Relaxed structures: InGaAs2

One point defect at a time was put into InGaAs2: As vacancy (site 3 of 6); In vacancy (site 1 of 3). The perfect cell has 48 atoms. Its lattice was held, and the atoms relaxed.

InGaAs2 (P3m1), relaxed in r2SCAN:
{"group": "P3m1", "cell": {"a": 4.15, "c": 20.601}, "sites": [["As", "1b", "1/3", "2/3", 0.2168], ["As", "1b", "1/3", "2/3", 0.5317], ["As", "1b", "1/3", "2/3", 0.8835], ["As", "1c", "2/3", "1/3", 0.0404], ["As", "1c", "2/3", "1/3", 0.3738], ["As", "1c", "2/3", "1/3", 0.7081], ["Ga", "1b", "1/3", "2/3", 0.0028], ["Ga", "1b", "1/3", "2/3", 0.336], ["Ga", "1c", "2/3", "1/3", 0.4939], ["In", "1b", "1/3", "2/3", 0.6602], ["In", "1c", "2/3", "1/3", 0.1689], ["In", "1c", "2/3", "1/3", 0.8358]]}

A neutral As vacancy (site 3 of 6) in InGaAs2 (P3m1), 48-atom cell, spin-polarized, relaxed in r2SCAN:
{"group": "P3m1", "cell": {"a": 8.3, "c": 20.601}, "sites": [["As", "1a", 0, 0, 0.1158], ["As", "1a", 0, 0, 0.7813], ["As", "1c", "2/3", "1/3", 0.291], ["As", "1c", "2/3", "1/3", 0.6245], ["As", "1c", "2/3", "1/3", 0.9611], ["As", "3d", 0.0043, 0.5022, 0.1195], ["As", "3d", 0.1517, 0.3034, 0.2983], ["As", "3d", 0.1661, 0.3321, 0.6213], ["As", "3d", 0.167, 0.3341, 0.9595], ["As", "3d", 0.5002, 0.0004, 0.7813], ["As", "3d", 0.5023, 0.0046, 0.4629], ["Ga", "1a", 0, 0, 0.6614], ["Ga", "1a", 0, 0, 0.9967], ["Ga", "1c", "2/3", "1/3", 0.5049], ["Ga", "3d", 0.0004, 0.5002, 0.6612], ["Ga", "3d", 0.0015, 0.5008, 0.9993], ["Ga", "3d", 0.1746, 0.3492, 0.5004], ["In", "1a", 0, 0, 0.3826], ["In", "1c", "2/3", "1/3", 0.164], ["In", "1c", "2/3", "1/3", 0.8311], ["In", "3d", 0.0078, 0.5039, 0.3331], ["In", "3d", 0.1634, 0.3268, 0.1693], ["In", "3d", 0.167, 0.334, 0.8302]]}

A neutral As vacancy (site 3 of 6) in InGaAs2 (P3m1), 48-atom cell, spin-polarized, relaxed in PBEsol:
{"group": "P3m1", "cell": {"a": 8.279, "c": 20.541}, "sites": [["As", "1a", 0, 0, 0.1158], ["As", "1a", 0, 0, 0.7813], ["As", "1c", "2/3", "1/3", 0.2912], ["As", "1c", "2/3", "1/3", 0.6236], ["As", "1c", "2/3", "1/3", 0.9612], ["As", "3d", 0.0055, 0.5028, 0.1203], ["As", "3d", 0.1471, 0.2941, 0.3002], ["As", "3d", 0.1657, 0.3313, 0.6199], ["As", "3d", 0.1673, 0.3345, 0.9593], ["As", "3d", 0.5003, 0.0006, 0.7805], ["As", "3d", 0.5024, 0.0049, 0.4622], ["Ga", "1a", 0, 0, 0.6609], ["Ga", "1a", 0, 0, 0.9961], ["Ga", "1c", "2/3", "1/3", 0.5036], ["Ga", "3d", 0.0011, 0.5005, 0.6596], ["Ga", "3d", 0.0016, 0.5008, 0.9995], ["Ga", "3d", 0.1716, 0.3432, 0.4981], ["In", "1a", 0, 0, 0.3948], ["In", "1c", "2/3", "1/3", 0.1646], ["In", "1c", "2/3", "1/3", 0.8307], ["In", "3d", 0.0104, 0.5052, 0.3327], ["In", "3d", 0.1627, 0.3254, 0.1712], ["In", "3d", 0.1673, 0.3347, 0.8298]]}

A neutral In vacancy (site 1 of 3) in InGaAs2 (P3m1), 48-atom cell, spin-polarized, relaxed in r2SCAN:
{"group": "P3m1", "cell": {"a": 8.3, "c": 20.601}, "sites": [["As", "1a", 0, 0, 0.1163], ["As", "1a", 0, 0, 0.4702], ["As", "1a", 0, 0, 0.7826], ["As", "1c", "2/3", "1/3", 0.2923], ["As", "1c", "2/3", "1/3", 0.6239], ["As", "1c", "2/3", "1/3", 0.9609], ["As", "3d", 0.0002, 0.5001, 0.4646], ["As", "3d", 0.0035, 0.5018, 0.1189], ["As", "3d", 0.1434, 0.2868, 0.2972], ["As", "3d", 0.1664, 0.3328, 0.6245], ["As", "3d", 0.1669, 0.3339, 0.9602], ["As", "3d", 0.5002, 0.0004, 0.7823], ["Ga", "1a", 0, 0, 0.6627], ["Ga", "1a", 0, 0, 0.9978], ["Ga", "1c", "2/3", "1/3", 0.5027], ["Ga", "3d", 0.0006, 0.5003, 0.9994], ["Ga", "3d", 0.1684, 0.3368, 0.5029], ["Ga", "3d", 0.5003, 0.0006, 0.6623], ["In", "1c", "2/3", "1/3", 0.1652], ["In", "1c", "2/3", "1/3", 0.8319], ["In", "3d", 0.012, 0.506, 0.3342], ["In", "3d", 0.1649, 0.3297, 0.1706], ["In", "3d", 0.1669, 0.3339, 0.8314]]}

A neutral In vacancy (site 1 of 3) in InGaAs2 (P3m1), 48-atom cell, spin-polarized, relaxed in PBEsol:
{"group": "P3m1", "cell": {"a": 8.279, "c": 20.541}, "sites": [["As", "1a", 0, 0, 0.117], ["As", "1a", 0, 0, 0.4558], ["As", "1a", 0, 0, 0.7829], ["As", "1c", "2/3", "1/3", 0.2935], ["As", "1c", "2/3", "1/3", 0.6226], ["As", "1c", "2/3", "1/3", 0.9617], ["As", "3d", 0.0025, 0.5012, 0.4653], ["As", "3d", 0.0046, 0.5023, 0.1204], ["As", "3d", 0.1382, 0.2763, 0.2994], ["As", "3d", 0.166, 0.332, 0.6236], ["As", "3d", 0.1671, 0.3341, 0.9607], ["As", "3d", 0.5002, 0.0005, 0.7819], ["Ga", "1a", 0, 0, 0.6623], ["Ga", "1a", 0, 0, 0.9981], ["Ga", "1c", "2/3", "1/3", 0.5002], ["Ga", "3d", 0.0008, 0.5004, 0.0004], ["Ga", "3d", 0.162, 0.3239, 0.5011], ["Ga", "3d", 0.5003, 0.0005, 0.6609], ["In", "1c", "2/3", "1/3", 0.1663], ["In", "1c", "2/3", "1/3", 0.8324], ["In", "3d", 0.0147, 0.5073, 0.3351], ["In", "3d", 0.1642, 0.3285, 0.1727], ["In", "3d", 0.1672, 0.3343, 0.8318]]}
